Computed properties of Sn5Ge3Te4 (Cm)

This crystal was derived from Si2Te (Cmcm) by replacing Si by Sn, then replacing 37.5% of the Sn by Ge in an ordered pattern.

We optimised the atoms and lattice with plane-wave rVV10 in our DFT code, keeping the symmetry. We then ran the hybrid HSE06 (our DFT code) and the hybrid HSE12s+SOC (our DFT code) on the result. For comparison we relaxed it with r2SCAN+rVV10 (our DFT code).

Computing times, on virtual CPUs of a shared AMD EPYC server
Method | k-points | One run
rVV10 (our DFT code) | 5×5×3 | 1.8 min on 1 CPU
r2SCAN+rVV10 (our DFT code) | 5×5×3 | 53 s on 2 CPUs
SCAN+rVV10 (VASP) | 5×5×3 | not given
HSE06 (our DFT code) | 5×5×3 | 1.7 min on 8 CPUs
HSE12s+SOC (our DFT code) | 5×5×3 | 7.4 min on 16 CPUs
One run is the wall time to compute the 12-atom cell from scratch, at fixed geometry with those k-points, plus any analysis of its bands, orbitals and charges, which differs between methods.

HSE06 tends to make a metal's bands too wide and its moments too large, so a GGA is often nearer to measurement. HSE12s+SOC tends to make a metal's bands too wide and its moments too large, so a GGA is often nearer to measurement. HSE12s is a refit of the screened hybrid HSE06, with more exact exchange of half the range. The density of states is a broadened average over interpolated bands, and can be 20% or more from the value at the Fermi level itself. The geometry comes from the rVV10 functional, which tends to make lattice constants too large, by up to about 3%.

The crystal is monoclinic, Cm (No. 8), with a = 9.201 Å, b = 8.802 Å, c = 10.450 Å, β = 102.7°. Its sites are Sn 4b (0.399, 0.250, 0.0929), 2a (0.366, 0, 0.9168), 2a (0.842, 0, 0.9176), 2a (0.065, 0, 0.7627); Ge 4b (0.185, 0.247, 0.2396), 2a (0.564, 0, 0.7573); Te 4b (0.023, 0.260, 0.5894), 2a (0.223, 0, 0.4036), 2a (0.725, 0, 0.3983).

Property | rVV10 | HSE06 | HSE12s+SOC | r2SCAN+rVV10
Formation energy (eV/atom) | 0.021 | n/a | n/a | 0.026
Volume per atom (Å³) | 34.40 | n/a | n/a | 32.65
Bulk modulus (GPa) | 32 | n/a | n/a | 33
Density of states within 0.4 eV of E_F (states/eV per atom) | 0.27 | 0.15 | 0.14 | 0.17
Shear modulus (GPa) | 14 | n/a | n/a | 15

It has no band gap in rVV10. It has none in HSE06 or HSE12s+SOC either.

At 0 K, rVV10 finds no imaginary vibration at the zone centre. In rVV10 it is unstable against its elements.